Relaxed structures: TaW6

In TaW6, a fraction x of the Ta atoms was replaced by Nb. Every composition used one cell of 14 atoms with 2 of these sites, and the atoms and the lattice relaxed.

NbW6 (Fmmm), relaxed in PBE (GPAW):
{"group": "Fmmm", "cell": {"a": 4.519, "b": 4.52, "c": 22.422}, "sites": [["Nb", "4b", 0, 0, 0.5], ["W", "8i", 0, 0, 0.0736], ["W", "8i", 0, 0, 0.2151], ["W", "8i", 0, 0, 0.3566]]}
